Relaxed structures from a DFT study of Si on Ga's site in GaP (F-43m)

They can include metastable forms and reference structures, such as a clean host or a free molecule. Learned potentials proposed many of the starting structures, and made any amorphous part.

A periodic cell (Ga26P27Si, charge +1), relaxed in DD-RSH-CAM:
54
Lattice="-8.178 0 8.178 0 8.178 8.178 -8.178 8.178 0" pbc="T T T"
Ga -2.728 2.732 0.026
Ga -5.448 5.452 0.028
Si -8.178 8.175 0.001
Ga -2.725 0.032 2.727
Ga -5.447 2.726 2.73
Ga -0.025 2.732 2.728
Ga -8.15 5.449 2.731
Ga -2.728 5.447 2.73
Ga -5.446 8.156 2.731
P -4.087 4.085 4.09
P -6.812 6.816 4.101
P -9.534 9.539 4.1
Ga -8.153 2.731 5.449
Ga -5.447 5.447 5.45
Ga -0.027 5.453 5.448
Ga -2.732 8.156 5.446
Ga -5.45 0.031 5.451
Ga -2.728 2.727 5.45
Ga -10.904 5.463 5.454
Ga -8.176 8.179 5.463
Ga -5.458 10.906 5.457
P -6.818 4.098 6.818
P -9.54 6.815 6.816
P -4.098 6.817 6.815
P -12.256 9.538 6.821
P -6.814 9.542 6.816
P -9.537 12.256 6.817
Ga -2.728 5.452 8.15
Ga -5.45 2.731 8.152
Ga -8.178 5.465 8.178
Ga -10.894 8.178 8.18
Ga -5.462 8.179 8.177
Ga -8.178 10.896 8.179
P -9.537 4.098 9.538
P -12.255 6.815 9.544
P -6.815 6.816 9.542
P -15.034 9.498 9.499
P -9.541 9.541 9.542
P -4.097 9.538 9.536
P -12.266 12.27 9.543
P -6.814 12.254 9.541
P -9.501 15.03 9.503
Ga -5.454 5.462 10.902
Ga -8.18 8.179 10.894
Ga -10.899 10.906 10.896
P -9.541 6.817 12.257
P -6.82 9.538 12.259
P -12.266 9.551 12.267
P -14.989 12.27 12.269
P -9.546 12.27 12.267
P -12.266 14.997 12.266
P -9.498 9.498 15.037
P -12.268 12.27 14.99
P -15.031 15.032 15.034

A periodic cell (Ga26P27Si, net moment 1 μB), relaxed in DD-RSH-CAM:
54
Lattice="-8.178 0 8.178 0 8.178 8.178 -8.178 8.178 0" pbc="T T T"
Ga -2.715 2.703 0.029
Ga -5.456 2.746 2.723
Ga -0.027 2.713 2.717
Ga -8.184 5.463 2.722
Ga -5.455 8.16 2.722
P -4.088 4.102 4.089
P -6.823 6.819 4.094
P -9.554 9.546 4.096
Ga -8.15 2.703 5.463
Ga -2.722 2.746 5.455
Ga -5.455 5.457 5.451
Ga -8.186 8.188 5.454
Ga -2.717 8.16 5.462
Ga -5.454 10.905 5.456
P -6.819 4.097 6.818
P -9.545 6.817 6.811
P -4.097 6.819 6.822
P -12.258 9.547 6.801
P -6.818 9.545 6.818
P -9.534 12.287 6.823
Ga -5.461 2.713 8.149
Ga -13.633 5.462 8.172
Ga -8.179 5.466 8.177
Ga -2.728 5.464 8.182
Ga -10.901 8.189 8.169
Ga -5.456 8.188 8.185
Ga -8.177 10.913 8.179
Si -8.16 16.273 8.195
P -9.537 4.097 9.537
P -12.261 6.819 9.532
P -6.812 6.817 9.544
P -15.044 9.488 9.488
P -9.538 9.546 9.538
P -12.271 12.259 9.54
P -6.821 12.288 9.535
P -9.546 15.066 9.54
P -4.1 9.548 9.554
Ga -10.904 5.457 10.901
Ga -8.172 8.188 10.9
Ga -2.756 8.175 10.929
Ga -10.9 10.905 10.902
Ga -13.63 13.628 10.904
P -9.534 6.819 12.261
P -12.264 9.54 12.271
P -6.803 9.548 12.257
P -14.994 12.26 12.264
P -9.538 12.257 12.276
P -12.267 14.984 12.266
Ga -8.174 5.465 13.63
Ga -5.427 8.176 13.601
Ga -10.906 13.625 13.627
P -12.257 12.257 14.996
P -14.992 15.067 14.99
P -9.471 9.471 15.064

A periodic cell (Ga26P27Si, charge -1), relaxed in DD-RSH-CAM:
54
Lattice="-8.178 0 8.178 0 8.178 8.178 -8.178 8.178 0" pbc="T T T"
Ga -2.646 2.641 0.017
Si -7.967 7.903 0.209
Ga -5.486 2.801 2.697
P -4.09 4.123 4.082
P -6.843 6.845 4.08
P -9.567 9.566 4.081
Ga -5.468 5.483 5.437
Ga -8.161 2.646 5.532
Ga -2.717 2.77 5.46
Ga -8.198 8.212 5.45
Ga -2.653 8.177 5.53
P -6.816 4.108 6.81
P -9.546 6.819 6.809
P -4.095 6.823 6.82
P -12.271 9.567 6.789
P -6.818 9.568 6.817
P -9.54 12.341 6.819
Ga -5.463 2.739 8.17
Ga -8.176 5.465 8.181
Ga -2.747 5.488 8.227
Ga -10.903 8.21 8.157
Ga -5.455 8.199 8.182
Ga -8.187 10.945 8.168
P -9.546 4.103 9.541
P -12.273 6.845 9.515
P -6.805 6.822 9.549
P -15.002 9.551 9.52
P -9.54 9.568 9.537
P -4.122 9.589 9.547
P -6.844 12.35 9.508
P -12.256 12.247 9.55
P -9.646 15.081 9.61
Ga -8.18 2.734 10.89
Ga -10.912 5.487 10.89
Ga -13.63 8.189 10.905
Ga -8.174 8.198 10.9
Ga -2.826 8.199 10.941
Ga -10.891 10.911 10.941
Ga -13.628 13.613 10.908
Ga -8.224 13.674 10.89
P -6.813 9.586 12.237
P -9.533 6.827 12.268
P -12.226 9.518 12.307
P -14.986 12.245 12.282
P -9.504 12.236 12.317
P -12.265 14.965 12.267
Ga -5.412 8.202 13.532
Ga -8.128 5.492 13.619
Ga -13.593 10.909 13.645
Ga -10.901 13.597 13.634
P -14.92 15.091 14.896
P -12.216 12.233 15.032
P -9.345 9.346 15.186
Ga -13.64 13.674 16.31

A periodic cell (Ga26P27Si, charge -1), relaxed in DD-RSH-CAM:
54
Lattice="-8.178 0 8.178 0 8.178 8.178 -8.178 8.178 0" pbc="T T T"
Ga -2.692 2.7 0.013
Ga -5.463 2.747 2.719
Ga -8.193 5.48 2.723
Ga -5.473 8.167 2.704
P -4.09 4.103 4.088
P -6.827 6.828 4.092
P -9.545 9.56 4.085
Ga -5.452 5.468 5.449
Ga -13.6 8.178 5.426
Ga -8.166 2.701 5.489
Ga -2.714 2.749 5.458
Ga -8.19 8.197 5.453
Ga -2.696 8.151 5.485
P -6.81 4.097 6.81
P -9.548 6.814 6.807
P -4.103 6.822 6.828
P -12.266 9.565 6.806
P -6.812 9.557 6.81
P -9.531 12.307 6.822
Ga -5.472 2.719 8.178
Ga -13.632 5.48 8.165
Ga -8.181 5.451 8.173
Ga -2.725 5.478 8.192
Ga -10.903 8.199 8.163
Ga -5.459 8.195 8.187
Ga -8.183 10.917 8.175
Si -8.164 16.175 8.2
P -9.545 4.098 9.544
P -12.26 6.829 9.529
P -6.812 6.81 9.544
P -15.063 9.475 9.456
P -9.548 9.558 9.543
P -12.273 12.255 9.533
P -6.824 12.3 9.531
P -9.561 15.054 9.543
P -4.094 9.556 9.55
Ga -8.179 2.713 10.874
Ga -10.907 5.468 10.904
Ga -8.169 8.198 10.896
Ga -2.755 8.175 10.931
Ga -10.915 10.909 10.917
Ga -13.629 13.608 10.907
P -9.53 6.83 12.253
P -12.258 9.514 12.274
P -6.808 9.555 12.266
P -9.53 12.248 12.276
P -15.001 12.251 12.264
P -12.268 14.983 12.268
Ga -8.17 5.485 13.631
Ga -13.616 10.905 13.62
Ga -10.909 13.608 13.628
P -12.259 12.247 15.009
P -14.984 15.058 14.979
P -9.448 9.444 15.09

A periodic cell (Ga26P27Si, atomic moments summing to 0.4 μB), relaxed in r2SCAN:
54
Lattice="-8.178 0 8.178 0 8.178 8.178 -8.178 8.178 0" pbc="T T T"
Ga -2.716 2.701 0.029
Ga -5.46 2.742 2.72
Ga -0.026 2.71 2.72
Ga -8.189 5.465 2.722
Ga -2.729 5.453 2.725
Ga -5.454 8.16 2.724
P -4.09 4.093 4.089
P -6.823 6.817 4.095
P -9.556 9.541 4.095
Ga -5.454 5.453 5.449
Ga -8.151 2.702 5.463
Ga -2.723 2.74 5.456
Ga -8.187 8.187 5.454
Ga -2.719 8.158 5.46
Ga -5.454 10.905 5.456
P -6.817 4.091 6.817
P -9.543 6.813 6.813
P -4.099 6.816 6.821
P -12.261 9.541 6.801
P -6.819 9.545 6.818
P -9.537 12.287 6.821
Ga -5.459 2.71 8.152
Ga -13.634 5.465 8.169
Ga -8.18 5.458 8.177
Ga -2.73 5.464 8.185
Ga -10.902 8.187 8.17
Ga -5.458 8.187 8.184
Ga -8.179 10.915 8.178
Si -8.158 16.258 8.199
P -9.54 4.091 9.54
P -12.261 6.817 9.534
P -6.815 6.813 9.542
P -15.041 9.486 9.492
P -9.539 9.545 9.537
P -12.274 12.258 9.543
P -6.822 12.289 9.534
P -4.1 9.543 9.555
P -9.563 15.064 9.553
Ga -5.452 5.454 10.906
Ga -8.173 8.187 10.899
Ga -2.763 8.169 10.933
Ga -10.901 10.906 10.903
P -9.536 6.816 12.259
P -12.263 9.54 12.271
P -6.803 9.543 12.258
P -14.993 12.258 12.262
P -9.54 12.256 12.279
P -12.269 14.986 12.267
Ga -8.173 5.464 13.628
Ga -10.907 13.63 13.628
Ga -13.603 16.347 13.596
P -12.255 12.256 14.995
P -14.981 15.063 14.974
P -9.474 9.466 15.062
